Relaxed structures from a DFT study of interstitial B in HfSiO4 (I41/amd)

They can include metastable forms and reference structures, such as a clean host or a free molecule. Learned potentials proposed many of the starting structures, and made any amorphous part.

A periodic cell (BHf16O64Si16, charge +3), relaxed in r2SCAN:
97
Lattice="6.5812 -6.5812 5.9708 6.5812 6.5812 5.9708 -6.5812 -6.5812 5.9708" pbc="T T T"
B 1.474 0.171 2.237
O -1.129 -1.643 2.589
O 1.313 -1.205 2.753
Si -0.031 -1.58 3.768
Hf 3.398 1.709 3.838
O 3.298 -2.849 4.129
O 3.393 -0.401 4.111
O 0.087 -2.845 4.748
O -0.092 -0.392 4.849
Hf 0.008 -4.947 5.221
Si 3.31 -1.614 5.212
O 2.097 -4.943 5.627
O -4.546 -4.843 5.596
O 2.069 1.643 5.609
O -2.092 -5.024 5.699
O 4.556 -4.99 5.682
O 4.515 1.69 5.659
O 2.075 -1.596 6.272
O 4.515 -1.64 6.301
Hf 6.518 4.826 6.608
Si -3.358 -4.907 6.678
Si 3.299 -4.941 6.724
Hf 0.01 -1.648 6.734
Hf 6.577 -1.601 6.713
Si 3.27 1.652 6.726
O 0.024 -6.153 7.121
O -0.004 -3.721 7.103
O 6.54 -3.714 7.094
O 6.563 0.445 7.124
O 6.625 2.873 7.161
O 6.879 -6.195 7.289
O -3.732 -6.252 7.691
O 3.31 -6.15 7.816
O 3.287 -3.719 7.793
O 3.284 0.436 7.801
O 3.28 2.87 7.793
O -3.293 -3.81 7.857
Hf -3.139 -8.381 8.206
Hf 3.297 -8.228 8.224
Si 0.008 -4.931 8.188
Si 6.469 -4.825 8.208
Hf 3.291 -1.646 8.209
Si 6.575 1.636 8.228
O -1.169 -8.201 8.6
O 1.245 -8.217 8.617
O 7.795 -1.667 8.601
O -1.228 -1.637 8.623
O 1.208 -1.64 8.614
O 5.362 -1.643 8.623
O 7.84 -5.236 9.126
O -1.228 -4.982 9.256
O 1.198 -4.92 9.293
O 5.358 -4.896 9.322
O 5.364 1.648 9.312
O 7.797 1.62 9.295
Si 0.042 -8.2 9.696
Hf 3.246 -4.931 9.706
Si 6.585 -1.656 9.691
Si -0.008 -1.626 9.688
Hf 3.292 1.634 9.684
Hf 9.85 1.606 9.72
O 3.341 -9.451 10.101
O 3.323 -7.016 10.121
O 3.285 -2.87 10.115
O 9.856 -2.855 10.126
O 3.24 -0.431 10.145
O 9.865 -0.434 10.104
O 6.634 -2.912 10.733
O -0.009 -9.42 10.759
O 0.016 -6.994 10.779
O -0.046 -2.87 10.755
O 6.587 -0.453 10.788
O 0 -0.427 10.807
Hf -0.003 -11.454 11.089
Si 3.307 -8.244 11.193
Hf 0.02 -4.955 11.196
Si 3.259 -1.666 11.204
Si 9.853 -1.628 11.193
Hf 6.515 -4.933 11.299
O 2.056 -4.954 11.609
O 4.483 -4.929 11.628
O 2.079 -8.261 12.264
O 4.513 -8.278 12.285
O 2.045 -1.749 12.304
O 4.494 -1.653 12.287
O 8.66 -1.639 12.283
O 11.081 -1.631 12.26
Si 3.263 -4.979 12.691
Hf 6.619 -1.626 12.663
O 6.561 -6.14 13.115
O 6.555 -3.706 13.098
O 3.279 -6.184 13.769
O 3.265 -3.768 13.787
Hf 3.289 -8.233 14.162
Si 6.563 -4.92 14.178
O 7.784 -4.917 15.241
O 5.35 -4.911 15.261

A periodic cell (BHf16O64Si16, charge +1), relaxed in r2SCAN:
97
Lattice="6.5812 -6.5812 5.9708 6.5812 6.5812 5.9708 -6.5812 -6.5812 5.9708" pbc="T T T"
O 0.451 0.114 0.728
B 1.178 0.202 1.923
O -1.187 -1.611 2.58
O 1.214 -1.211 2.597
Si -0.037 -1.508 3.704
Hf 3.307 1.743 3.865
O 3.252 -2.82 4.114
O 3.324 -0.383 4.1
O 0.082 -2.779 4.713
O -0.019 -0.331 4.812
Hf 0.025 -4.9 5.212
Si 3.301 -1.596 5.2
O 4.542 -4.968 5.646
O 2.105 -4.916 5.632
O -4.492 -4.759 5.555
O -2.079 -5.002 5.706
O 2.114 1.592 5.744
O 4.541 1.664 5.66
O 2.09 -1.579 6.28
O 4.518 -1.648 6.28
Hf 6.494 4.773 6.492
Si -3.36 -4.887 6.691
Si 3.322 -4.929 6.718
Hf 6.578 -1.708 6.737
Hf 0.009 -1.619 6.665
Si 3.348 1.634 6.776
O 0.031 -6.133 7.115
O 0.014 -3.711 7.081
O 6.588 0.389 7.142
O 6.616 2.821 7.128
O 6.624 -3.83 7.152
O -3.823 -6.179 7.691
O 3.316 -6.141 7.803
O -3.279 -3.764 7.843
O 3.316 -3.712 7.79
O 3.376 0.423 7.849
O 3.331 2.871 7.818
Hf -3.234 -8.309 8.192
Hf 3.289 -8.215 8.217
Si 0.007 -4.917 8.19
Hf 3.293 -1.65 8.206
Si 6.595 1.61 8.217
Si 6.822 -4.781 8.477
O -1.237 -1.737 8.502
O -1.215 -8.212 8.631
O 1.219 -8.234 8.63
O 1.215 -1.693 8.569
O 5.365 -1.645 8.617
O 7.789 -1.68 8.658
O -1.243 -4.991 9.238
O 1.219 -4.929 9.278
O 5.44 -4.879 9.347
O 5.386 1.665 9.314
O 7.818 1.651 9.284
O 7.864 -4.322 9.645
Si -0.044 -1.717 9.583
Si 0.01 -8.259 9.714
Hf 3.341 -4.923 9.692
Si 6.555 -1.609 9.727
Hf 9.88 1.642 9.71
Hf 3.307 1.652 9.713
O 3.325 -9.424 10.089
O 3.291 -6.997 10.108
O 3.339 -2.861 10.094
O 9.983 -2.812 10.137
O 9.845 -0.407 10.095
O 3.221 -0.429 10.155
O -0.168 -0.49 10.594
O -0.053 -2.936 10.681
O -0.011 -9.474 10.791
O 0.013 -7.045 10.791
O 6.597 -0.362 10.768
O 6.412 -2.741 10.895
Hf 0.021 -11.573 11.158
Si 3.285 -8.221 11.179
Hf 0.039 -5.016 11.176
Si 3.269 -1.673 11.2
Si 9.844 -1.597 11.19
Hf 6.581 -4.827 11.298
O 2.077 -4.951 11.599
O 4.502 -4.91 11.627
O 4.512 -8.232 12.231
O 2.077 -8.255 12.278
O 2.065 -1.879 12.263
O 8.631 -1.635 12.264
O 11.047 -1.611 12.272
O 4.46 -1.546 12.326
Si 3.281 -4.952 12.687
Hf 6.573 -1.595 12.696
O 6.561 -6.145 13.123
O 6.587 -3.694 13.145
O 3.29 -6.167 13.76
O 3.291 -3.741 13.786
Hf 3.282 -8.228 14.159
Si 6.579 -4.936 14.199
O 7.808 -4.966 15.252
O 5.355 -4.902 15.259

A periodic cell (BHf16O64Si16, charge -1), relaxed in r2SCAN:
97
Lattice="6.5812 -6.5812 5.9708 6.5812 6.5812 5.9708 -6.5812 -6.5812 5.9708" pbc="T T T"
O -1.319 -2.045 2.723
O 1.312 -2.02 2.721
Si -0.008 -1.498 3.581
Hf 3.279 1.666 3.751
O 3.269 -0.429 4.125
O 3.375 -2.874 4.165
O -0.001 -2.752 4.808
O -0.007 -0.343 4.77
Hf 0 -4.831 5.208
Si 3.308 -1.642 5.213
O -4.52 -4.931 5.61
O 4.524 -4.939 5.615
O 4.516 1.614 5.63
O -2.089 -4.936 5.651
O 2.091 -4.939 5.65
O 2.087 1.609 5.676
O 2.091 -1.624 6.278
O 4.516 -1.627 6.303
O 6.613 -6.458 6.564
Hf -0.002 -1.636 6.632
Si -3.327 -4.939 6.712
Si 3.327 -4.939 6.713
Hf 6.58 -1.674 6.707
Si 3.31 1.617 6.728
Hf 6.581 4.689 6.853
O 0 -6.122 7.123
O 0.001 -3.711 7.085
O 6.579 -3.731 7.111
O 6.584 2.677 7.074
O 6.58 0.328 7.164
O -3.401 -6.147 7.808
O 3.401 -6.145 7.813
O -3.312 -3.721 7.787
O 3.309 -3.721 7.786
O 3.316 0.413 7.814
O 3.292 2.842 7.784
B 6.566 -6.456 7.912
Hf -3.297 -8.264 8.206
Hf 3.295 -8.265 8.208
Si -0.002 -4.903 8.187
Hf 3.275 -1.656 8.206
Si 6.581 1.541 8.229
Si 6.571 -4.668 8.428
O -1.23 -1.77 8.531
O 1.225 -1.762 8.534
O -1.216 -8.199 8.608
O 1.213 -8.197 8.609
O 5.359 -1.659 8.655
O 7.8 -1.66 8.653
O -1.219 -4.911 9.267
O 1.216 -4.91 9.267
O 5.361 1.627 9.294
O 7.8 1.629 9.296
O 7.827 -4.568 9.455
O 5.328 -4.548 9.465
Si -0.004 -1.646 9.601
Si -0.002 -8.212 9.686
Hf 3.297 -4.913 9.726
Si 6.581 -1.59 9.728
Hf 3.281 1.653 9.705
Hf 9.88 1.652 9.703
O 3.2 -9.454 10.134
O 3.313 -7.01 10.096
O 3.234 -2.855 10.129
O 9.925 -2.856 10.132
O 3.238 -0.426 10.122
O 9.921 -0.428 10.119
O -0.014 -0.214 10.245
O -0.001 -9.414 10.775
O -0.002 -6.99 10.759
O -0.003 -2.8 10.763
O 6.581 -0.351 10.776
O 6.586 -2.751 10.869
Hf 0.003 -11.532 11.076
Si 3.27 -8.223 11.183
Hf 0 -4.948 11.159
Si 3.254 -1.64 11.204
Si 9.909 -1.638 11.204
Hf 6.579 -4.85 11.272
O 2.063 -4.969 11.601
O 4.491 -4.97 11.651
O 4.486 -8.208 12.248
O 2.061 -8.207 12.272
O 2.059 -1.696 12.298
O 11.109 -1.683 12.297
O 4.486 -1.609 12.27
O 8.68 -1.607 12.274
Si 3.267 -4.963 12.701
Hf 6.581 -1.588 12.676
O 6.579 -6.137 13.115
O 6.583 -3.686 13.088
O 3.262 -6.169 13.785
O 3.283 -3.739 13.758
Hf 3.302 -8.238 14.174
Si 6.579 -4.906 14.17
O 5.333 -4.79 15.195
O 7.826 -4.797 15.196

A periodic cell (BHf16O64Si16, charge -3), relaxed in r2SCAN:
97
Lattice="6.5812 -6.5812 5.9708 6.5812 6.5812 5.9708 -6.5812 -6.5812 5.9708" pbc="T T T"
O -1.186 -1.574 2.645
O 1.184 -2.129 2.737
Si -0.003 -1.728 3.745
Hf 3.304 1.657 3.752
O 3.297 -2.866 4.145
O 3.164 -0.429 4.207
O 0.109 -0.477 4.788
O -0.148 -2.895 4.877
Si 3.267 -1.671 5.228
Hf -0.125 -4.96 5.268
O -4.538 -4.538 5.396
O 4.416 -4.863 5.546
O 4.499 1.598 5.646
O -2.222 -5.055 5.659
O 1.993 -4.932 5.66
O 2.06 1.626 5.727
O 2.062 -1.727 6.324
O 4.493 -1.641 6.301
Si -3.584 -5.046 6.718
Si 3.26 -4.935 6.676
Hf -0.016 -1.662 6.712
Hf 6.579 -1.711 6.717
Si 3.304 1.618 6.744
Hf 6.706 5.012 6.744
O 6.201 -6.097 6.91
O -0.057 -3.734 7.146
O 6.64 -3.74 7.14
O 6.584 0.393 7.147
O 6.5 2.816 7.107
O -0.019 -6.155 7.164
B -4.862 -6.276 7.497
O 3.289 -6.159 7.753
O -3.344 -3.721 7.768
O 3.335 -3.737 7.773
O 3.307 0.395 7.81
O 3.322 2.852 7.797
O -2.927 -6.082 8.03
Hf -3.437 -8.154 8.172
Hf 3.326 -8.228 8.185
Si 6.889 -5.073 8.186
Si 0.015 -4.932 8.243
Hf 3.291 -1.665 8.206
Si 6.557 1.628 8.212
O -1.238 -8.223 8.608
O 1.212 -8.245 8.626
O 1.212 -1.725 8.602
O -1.218 -1.634 8.617
O 5.366 -1.626 8.613
O 7.797 -1.655 8.657
O 5.509 -5.071 9.256
O 1.284 -4.929 9.257
O 5.342 1.623 9.309
O 7.764 1.619 9.297
O -1.142 -4.859 9.373
O 7.806 -4.514 9.519
Hf 3.408 -4.96 9.646
Si -0.032 -8.216 9.687
Si 0.005 -1.668 9.694
Si 6.561 -1.644 9.715
Hf 3.248 1.664 9.728
Hf 9.834 1.663 9.668
O 3.402 -9.388 10.047
O 3.423 -2.892 10.043
O 3.288 -6.998 10.099
O 9.94 -2.843 10.121
O 3.171 -0.476 10.128
O 9.859 -0.418 10.123
O 0.108 -0.427 10.721
O -0.083 -9.427 10.768
O -0.002 -7.003 10.769
O -0.037 -2.863 10.778
O 6.438 -2.801 10.847
O 6.564 -0.417 10.788
Hf -0.038 -11.508 11.172
Si 3.293 -8.222 11.173
Hf 0.02 -4.92 11.216
Hf 6.602 -4.912 11.152
Si 3.27 -1.724 11.175
Si 9.887 -1.634 11.202
O 2.088 -4.963 11.59
O 4.511 -4.956 11.578
O 2.06 -8.236 12.234
O 2.068 -2.13 12.165
O 4.492 -8.201 12.27
O 8.642 -1.665 12.261
O 4.448 -1.569 12.28
O 11.093 -1.645 12.283
Si 3.294 -4.953 12.674
Hf 6.522 -1.646 12.707
O 6.545 -6.184 13.076
O 6.528 -3.727 13.091
O 3.271 -6.188 13.739
O 3.343 -3.764 13.778
Si 6.547 -4.962 14.143
Hf 3.279 -8.284 14.174
O 5.352 -4.981 15.241
O 7.792 -4.955 15.157

A periodic cell (BHf16O64Si16, charge -2, atomic moments summing to 0.6 μB), relaxed in r2SCAN:
97
Lattice="6.5812 -6.5812 5.9708 6.5812 6.5812 5.9708 -6.5812 -6.5812 5.9708" pbc="T T T"
B 0.41 0.285 1.393
O -1.224 -1.711 2.673
O 1.281 -1.96 2.759
Si 0.022 -1.664 3.712
Hf 3.307 1.652 3.762
O 3.331 -2.841 4.119
O 3.256 -0.414 4.151
O 0.059 -0.413 4.769
O -0.062 -2.85 4.856
Hf -0.008 -4.926 5.232
Si 3.299 -1.646 5.209
O 4.407 -4.717 5.542
O -4.472 -4.856 5.601
O 4.518 1.621 5.649
O -2.067 -4.969 5.657
O 2.037 -4.943 5.659
O 2.092 1.621 5.707
O 2.083 -1.68 6.282
O 4.506 -1.621 6.299
Si -3.303 -4.941 6.72
Si 3.293 -4.932 6.702
Hf 0.008 -1.657 6.688
Hf 6.583 -1.656 6.706
Hf 6.542 4.91 6.667
O 5.659 -6.323 6.766
Si 3.319 1.621 6.752
O -0.002 -6.162 7.144
O -0.006 -3.732 7.146
O 6.584 2.789 7.099
O 6.505 -3.634 7.188
O 6.593 0.389 7.154
O 3.24 -6.159 7.78
O -3.3 -6.147 7.815
O -3.277 -3.719 7.792
O 3.31 -3.736 7.807
O 3.327 0.396 7.814
O 3.284 2.824 7.839
Hf -3.347 -8.251 8.191
Hf 3.312 -8.249 8.198
Si 0.014 -4.951 8.222
Hf 3.307 -1.667 8.209
Si 6.585 1.624 8.216
Si 6.717 -4.777 8.343
O 1.218 -8.252 8.634
O -1.226 -8.235 8.634
O -1.203 -1.665 8.592
O 1.24 -1.715 8.56
O 5.362 -1.62 8.647
O 7.806 -1.648 8.664
O -1.207 -4.962 9.293
O 1.238 -4.962 9.287
O 5.365 1.64 9.294
O 7.796 1.636 9.301
O 5.413 -4.833 9.364
O 7.857 -4.566 9.494
Si 0.035 -1.703 9.649
Si -0.005 -8.267 9.711
Hf 3.336 -4.95 9.692
Si 6.574 -1.625 9.727
Hf 3.272 1.635 9.728
Hf 9.879 1.667 9.707
O 3.3 -9.443 10.118
O 3.306 -7.015 10.111
O 3.33 -2.884 10.101
O 9.892 -2.855 10.089
O 3.262 -0.455 10.133
O 9.894 -0.428 10.157
O 0.013 -2.94 10.689
O 0.117 -0.479 10.671
O -0.005 -9.469 10.795
O 0.006 -7.029 10.776
O 6.578 -0.398 10.786
O 6.518 -2.805 10.852
Si 3.295 -8.23 11.192
Hf 0.023 -4.952 11.202
Hf 6.599 -4.903 11.24
Si 3.295 -1.686 11.199
Si 9.84 -1.676 11.2
Hf -0.04 -11.622 11.301
O 2.094 -4.963 11.605
O 4.519 -4.976 11.631
O 2.08 -8.233 12.276
O 4.508 -8.21 12.271
O 10.997 -1.866 12.29
O 2.113 -1.83 12.274
O 8.604 -1.654 12.258
O 4.512 -1.622 12.277
Si 3.298 -4.966 12.697
Hf 6.558 -1.643 12.716
O 6.602 -6.175 13.099
O 6.567 -3.74 13.133
O 3.262 -6.184 13.771
O 3.341 -3.758 13.776
Hf 3.299 -8.235 14.19
Si 6.585 -4.974 14.204
O 5.35 -5.02 15.243
O 7.816 -4.96 15.247

A periodic cell (BHf16O64Si16, atomic moments summing to 0.7 μB), relaxed in r2SCAN:
97
Lattice="6.5812 -6.5812 5.9708 6.5812 6.5812 5.9708 -6.5812 -6.5812 5.9708" pbc="T T T"
B 0.435 0.295 1.568
O -1.207 -1.695 2.648
O 1.242 -1.835 2.699
Si 0.004 -1.672 3.732
Hf 3.325 1.65 3.781
O 3.306 -2.862 4.131
O 3.276 -0.43 4.152
O -0.045 -2.861 4.844
O 0.044 -0.407 4.761
Hf -0.027 -4.93 5.246
Si 3.294 -1.655 5.218
O -2.129 -4.965 5.645
O 4.44 -4.831 5.557
O -4.59 -5.002 5.688
O 2.039 -4.944 5.655
O 2.097 1.597 5.712
O 4.529 1.616 5.655
O 2.08 -1.67 6.292
O 4.512 -1.65 6.298
Hf 6.559 4.766 6.64
Si -3.339 -4.958 6.734
Si 3.285 -4.938 6.702
Hf 0.004 -1.659 6.698
Hf 6.581 -1.65 6.711
O 5.952 -6.336 6.781
Si 3.324 1.614 6.754
O -0.017 -6.157 7.133
O -0.016 -3.732 7.135
O 6.556 -3.693 7.122
O 6.565 2.771 7.109
O 6.589 0.381 7.152
O -3.334 -6.157 7.837
O 3.327 -6.169 7.769
O -3.303 -3.727 7.789
O 3.309 -3.741 7.801
O 3.328 0.398 7.828
O 3.302 2.828 7.831
Hf -3.302 -8.254 8.214
Hf 3.3 -8.254 8.2
Si 0.013 -4.946 8.213
Hf 3.299 -1.673 8.21
Si 6.567 1.595 8.227
Si 6.746 -4.656 8.408
O -1.219 -8.232 8.626
O 1.221 -8.231 8.618
O -1.207 -1.676 8.59
O 1.234 -1.722 8.572
O 5.368 -1.65 8.633
O 7.797 -1.669 8.659
O -1.197 -4.956 9.298
O 1.243 -4.968 9.275
O 5.351 1.628 9.302
O 7.779 1.64 9.302
O 5.43 -4.812 9.357
O 7.88 -4.493 9.533
Si 0.024 -1.691 9.648
Si 0.005 -8.243 9.692
Hf 3.334 -4.951 9.696
Si 6.569 -1.625 9.729
Hf 3.277 1.616 9.719
Hf 9.839 1.647 9.696
O 3.267 -9.469 10.135
O 3.309 -7.028 10.1
O 3.307 -2.888 10.118
O 9.934 -2.859 10.1
O 3.267 -0.456 10.124
O 9.884 -0.43 10.139
O 0.013 -2.918 10.727
O 0.077 -0.455 10.664
O -0.003 -9.461 10.763
O 0.007 -7.035 10.78
O 6.574 -0.395 10.784
O 6.501 -2.798 10.859
Hf -0.079 -11.525 11.108
Si 3.288 -8.236 11.194
Hf 0.024 -4.988 11.185
Si 3.287 -1.675 11.199
Si 9.862 -1.669 11.193
Hf 6.601 -4.9 11.259
O 2.083 -4.965 11.601
O 4.514 -4.973 11.626
O 2.07 -8.231 12.276
O 4.505 -8.218 12.267
O 11.052 -1.796 12.276
O 2.071 -1.729 12.269
O 8.637 -1.658 12.263
O 4.488 -1.625 12.294
Si 3.29 -4.965 12.691
Hf 6.566 -1.635 12.696
O 6.592 -6.172 13.105
O 6.579 -3.728 13.118
O 3.267 -6.174 13.777
O 3.298 -3.746 13.765
Hf 3.298 -8.242 14.186
Si 6.585 -4.957 14.176
O 5.354 -4.956 15.236
O 7.795 -4.934 15.255

A periodic cell (BHf16O64Si16, charge +2, atomic moments summing to 0.7 μB), relaxed in r2SCAN:
97
Lattice="6.5812 -6.5812 5.9708 6.5812 6.5812 5.9708 -6.5812 -6.5812 5.9708" pbc="T T T"
B 1.371 0.056 2.055
O -1.161 -1.638 2.589
O 1.264 -1.305 2.629
Si -0.035 -1.56 3.737
Hf 3.306 1.737 3.848
O 3.292 -2.838 4.117
O 3.33 -0.396 4.094
O 0.08 -2.815 4.74
O -0.009 -0.359 4.806
Hf 0.015 -4.915 5.221
Si 3.308 -1.605 5.201
O 2.096 -4.917 5.623
O -4.529 -4.837 5.575
O -2.091 -5.022 5.698
O 4.54 -4.977 5.652
O 2.097 1.643 5.687
O 4.526 1.675 5.651
O 2.089 -1.597 6.277
O 4.522 -1.637 6.281
Hf 6.497 4.803 6.573
Si -3.362 -4.895 6.678
Si 3.306 -4.933 6.715
Hf 6.585 -1.652 6.725
Hf 0.018 -1.617 6.706
Si 3.318 1.65 6.752
O 6.83 -6.228 7.113
O 0.022 -6.134 7.116
O 6.594 -3.769 7.102
O -0.008 -3.701 7.101
O 6.578 0.422 7.129
O 6.606 2.852 7.134
O -3.803 -6.224 7.69
O 3.289 -6.149 7.795
O -3.271 -3.784 7.835
O 3.305 -3.715 7.788
O 3.333 0.434 7.82
O 3.321 2.876 7.807
Hf -3.157 -8.363 8.2
Hf 3.288 -8.219 8.221
Si -0.009 -4.916 8.191
Hf 3.299 -1.646 8.201
Si 6.585 1.627 8.217
Si 6.678 -4.842 8.311
O -1.184 -8.198 8.615
O 1.237 -8.224 8.618
O 1.219 -1.655 8.599
O 7.799 -1.66 8.631
O -1.221 -1.63 8.588
O 5.37 -1.639 8.608
O -1.253 -4.986 9.246
O 5.394 -4.975 9.272
O 1.201 -4.916 9.282
O 5.378 1.661 9.31
O 7.813 1.655 9.277
O 7.811 -4.5 9.458
Si 0.036 -8.22 9.701
Hf 3.296 -4.932 9.684
Si -0.009 -1.645 9.657
Si 6.572 -1.616 9.704
Hf 3.298 1.642 9.691
Hf 9.868 1.625 9.707
O 3.332 -9.443 10.105
O 3.306 -7.012 10.11
O 3.315 -2.866 10.105
O 9.931 -2.822 10.126
O 3.249 -0.429 10.133
O 9.853 -0.411 10.099
O -0.058 -2.887 10.728
O -0.006 -9.44 10.766
O 0.024 -7.015 10.783
O 6.484 -2.787 10.834
O -0.009 -0.448 10.76
O 6.598 -0.386 10.768
Hf -0.002 -11.488 11.122
Si 3.303 -8.232 11.189
Hf 0.023 -4.981 11.173
Hf 6.573 -4.858 11.246
Si 3.264 -1.66 11.192
Si 9.852 -1.604 11.189
O 2.069 -4.947 11.597
O 4.502 -4.925 11.595
O 2.086 -8.257 12.274
O 4.524 -8.244 12.259
O 2.039 -1.758 12.265
O 4.471 -1.593 12.305
O 8.648 -1.64 12.267
O 11.069 -1.604 12.262
Si 3.288 -4.97 12.667
Hf 6.598 -1.606 12.667
O 6.577 -6.132 13.097
O 6.565 -3.689 13.11
O 3.294 -6.171 13.754
O 3.294 -3.754 13.763
Hf 3.293 -8.226 14.162
Si 6.577 -4.92 14.17
O 7.798 -4.927 15.237
O 5.362 -4.915 15.253

A periodic cell (BHf16O64Si16, charge -2, atomic moments summing to 0.6 μB), relaxed in r2SCAN:
97
Lattice="6.5812 -6.5812 5.9708 6.5812 6.5812 5.9708 -6.5812 -6.5812 5.9708" pbc="T T T"
O -1.192 -1.614 2.657
O 1.236 -1.61 2.67
Si 0.016 -1.628 3.739
Hf 3.333 1.712 3.728
O 3.288 -2.775 4.195
O 3.33 -0.366 4.168
O 0.023 -2.838 4.828
O 0.01 -0.414 4.804
Hf -0.002 -4.916 5.25
Si 3.327 -1.56 5.262
O 2.159 1.694 5.598
O 4.576 1.69 5.636
O -4.498 -4.909 5.658
O -2.058 -4.891 5.683
O 2.038 -4.883 5.77
O 4.478 -4.88 5.778
O 2.108 -1.617 6.333
O 4.544 -1.595 6.332
Hf 0.031 -1.598 6.731
Hf 6.657 -1.627 6.726
Si 3.358 1.689 6.705
Hf 6.609 4.966 6.731
Si -3.301 -4.883 6.754
Si 3.264 -4.893 6.841
O 6.502 0.466 7.136
O 0.013 -6.129 7.154
O 6.572 -6.128 7.157
O 0.012 -3.685 7.156
O 6.52 -3.682 7.168
O 6.619 2.897 7.17
O -3.278 -6.125 7.81
O -3.238 -3.674 7.845
O 3.335 0.475 7.793
O 3.365 2.915 7.767
O 3.286 -6.126 7.88
O 3.287 -3.665 7.883
Hf -3.279 -8.25 8.224
Hf 3.315 -8.196 8.241
Si 0.024 -4.908 8.227
Si 6.573 -4.903 8.225
Hf 3.336 -1.595 8.24
Si 6.603 1.66 8.228
O -1.192 -8.204 8.626
O 7.812 -1.669 8.628
O -1.167 -1.622 8.632
O 5.388 -1.58 8.642
O 1.239 -8.238 8.652
O 1.26 -1.615 8.656
O -1.175 -4.924 9.313
O 1.245 -4.906 9.297
O 5.375 -4.922 9.333
O 7.807 -4.9 9.289
O 7.787 1.628 9.34
O 5.391 1.68 9.316
Si 0.014 -8.223 9.718
Si 0.033 -1.62 9.72
Si 6.606 -1.616 9.707
Hf 3.348 1.689 9.744
Hf 3.306 -4.891 9.83
Hf 9.856 1.746 9.911
O 3.435 -9.409 10.086
O 3.366 -2.797 10.132
O 3.339 -0.382 10.148
O 3.237 -6.995 10.179
O 9.914 -2.824 10.159
O 9.775 -0.389 10.156
O -0.071 -9.44 10.779
O 0.077 -7.001 10.796
O 0.008 -2.839 10.799
O 6.58 -2.83 10.777
O 0.075 -0.434 10.83
O 6.605 -0.411 10.806
Hf -0.075 -11.508 11.174
Si 3.284 -8.242 11.222
Hf 0.087 -4.906 11.221
Hf 6.625 -4.916 11.192
Si 3.322 -1.605 11.222
Si 9.879 -1.608 11.216
O 2.137 -4.705 11.579
O 4.537 -4.972 11.695
O 2.045 -8.618 12.177
O 4.522 -8.163 12.289
O 2.1 -1.595 12.288
O 4.531 -1.636 12.308
O 8.679 -1.603 12.315
O 11.111 -1.562 12.281
Hf 6.612 -1.633 12.7
Si 3.304 -5.065 12.835
O 6.898 -6.131 13
O 6.802 -3.682 13.012
O 2.521 -6.477 13.143
O 3.15 -3.708 13.804
Si 6.829 -4.908 14.106
Hf 3.312 -8.041 14.154
O 4.294 -5.772 14.251
B 5.295 -5.153 15.073
O 7.967 -4.809 15.253

A periodic cell (BHf16O64Si16, charge -3), relaxed in r2SCAN:
97
Lattice="6.5812 -6.5812 5.9708 6.5812 6.5812 5.9708 -6.5812 -6.5812 5.9708" pbc="T T T"
O 1.19 -1.592 2.646
O -1.237 -1.667 2.686
Si 0.001 -1.642 3.748
Hf 3.308 1.582 3.721
O 2.842 -2.846 4.241
O 3.376 -0.478 4.161
O -0.009 -2.85 4.836
O -0.004 -0.427 4.848
Hf 0.029 -4.918 5.213
Si 3.223 -1.66 5.258
O 2.152 1.502 5.583
O 4.54 1.627 5.636
O -4.469 -5.019 5.661
O 2.085 -4.952 5.652
O -2.045 -4.945 5.667
O 4.525 -4.842 5.734
O 4.472 -1.778 6.3
O 2.054 -1.527 6.387
Si -3.262 -4.975 6.747
Si 3.277 -4.935 6.743
Hf 6.619 -1.681 6.681
Si 3.316 1.618 6.71
Hf -0.009 -1.546 6.777
Hf 6.615 4.895 6.758
O 0.105 -6.075 7.051
O 6.58 0.407 7.116
O 6.563 2.829 7.13
O 6.562 -6.165 7.16
O 0.018 -3.655 7.174
O 6.586 -3.726 7.233
O -3.278 -6.181 7.824
O 3.295 -6.161 7.816
O -3.291 -3.727 7.802
O 3.222 -3.732 7.84
O 3.338 0.419 7.808
O 3.303 2.85 7.772
Hf 3.233 -8.248 8.228
Si 0.017 -4.926 8.188
Hf 3.29 -1.654 8.225
Si 6.577 1.623 8.211
Hf -3.167 -8.394 8.264
Si 6.572 -4.969 8.254
O -1.142 -7.818 8.435
O 1.2 -8.331 8.64
O 5.35 -1.626 8.611
O 7.807 -1.605 8.633
O -1.205 -1.64 8.671
O 1.218 -1.606 8.66
O -1.206 -4.951 9.263
O 1.214 -5 9.285
O 5.346 -4.977 9.314
O 7.803 -4.983 9.311
O 5.345 1.641 9.28
O 7.762 1.568 9.319
Si -0.162 -8.578 9.674
Hf 3.284 -4.96 9.722
Si 6.569 -1.63 9.682
Hf 3.256 1.633 9.715
Hf 9.925 1.758 9.687
Si 0.016 -1.677 9.753
O 3.318 -7.037 10.122
O 3.232 -2.879 10.114
O 9.868 -2.877 10.137
O 3.331 -0.45 10.132
O 9.899 -0.429 10.119
O 3.296 -9.467 10.165
O 6.569 -2.88 10.689
O -0.129 -7.179 10.771
O 0.023 -2.941 10.77
O 6.547 -0.438 10.784
O 0.065 -0.506 10.87
O 0.417 -9.476 11.018
Si 3.305 -8.232 11.224
Hf -0.004 -5.084 11.151
Hf 6.622 -4.912 11.226
Si 3.285 -1.674 11.208
Si 9.9 -1.635 11.199
Hf 0.033 -11.547 11.258
O 2.066 -5.094 11.555
O 4.483 -4.84 11.639
O 4.524 -1.789 12.242
O 4.534 -8.229 12.295
O 11.11 -1.664 12.282
O 2.085 -1.621 12.28
O 8.686 -1.577 12.276
O 2.148 -8.116 12.357
Si 3.236 -4.931 12.689
Hf 6.602 -1.621 12.698
O 7.035 -3.704 12.858
O 6.489 -6.025 13.141
O 2.798 -3.731 13.669
O 3.385 -6.111 13.796
Hf 3.304 -8.193 14.214
Si 6.544 -4.658 14.162
B 5.261 -3.528 15.012
O 7.825 -4.919 15.241
O 5.442 -5.214 15.528
